Computed properties of Ag2Hg2Cl3Br (Pmm2)

Ag2Hg2Cl3Br was built from Ag2Cu2Cl3Br (Pmm2; itself made from AgCl by substitution) by replacing Cu by Hg.

GPAW relaxed the cell in PBE, with GPAW's PBE PAW data sets, plane waves to 550 eV, Gaussian smearing of 0.1 eV. A copy was also relaxed with the machine-learned potential MACE-MPA-0.

Computing times, on virtual CPUs of a shared server
Method | k-points | One run
PBE (GPAW) | 9×6×5 | 2.3 min on 6 CPUs
r2SCAN+D4 (VASP) | 9×6×5 | not given
MACE-MPA-0 | n/a | under 1 s on 1 CPU
One run is the wall time to compute the 8-atom cell from scratch, at fixed geometry with those k-points, plus any analysis of its bands, orbitals and charges, which differs between methods.

The cell's proportions changed by 26% as it relaxed. A machine-learned potential finds that this structure, once disturbed, distorts and gains at least 79 meV per atom. The density of states is a broadened average over interpolated bands, and can be 20% or more from the value at the Fermi level itself. The formation energy's elemental references include the Br2 molecule.

The crystal is orthorhombic (Pmm2). Its primitive cell in fractional coordinates:
a, b, c = 4.264, 5.425, 9.428 Å; α, β, γ = 90°, 90°, 90°
Cl 0 0.5 0.4636
Cl 0.5 0 0.7082
Cl 0.5 0 0.292
Hg 0 0 0.0324
Hg 0.5 0.5 0.712
Br 0 0.5 0.0328
Ag 0.5 0.5 0.2738
Ag 0 0 0.4851

Property | Method and value
Formation energy (eV/atom) | PBE gives −0.393, MACE-MPA-0 gives −0.445
Volume per atom (Å³) | PBE gives 27.27, MACE-MPA-0 gives 29.48
Density of states at E_F (states/eV per atom) | PBE gives 0.13

It has no band gap in PBE, and the states at the Fermi level are mainly Hg s and Cl p. Local-orbital RPBE in the program SIESTA has no result, as its relaxation didn't settle in 14 steps.

At 0 K, MACE-MPA-0 finds a vibration that is very soft or unstable.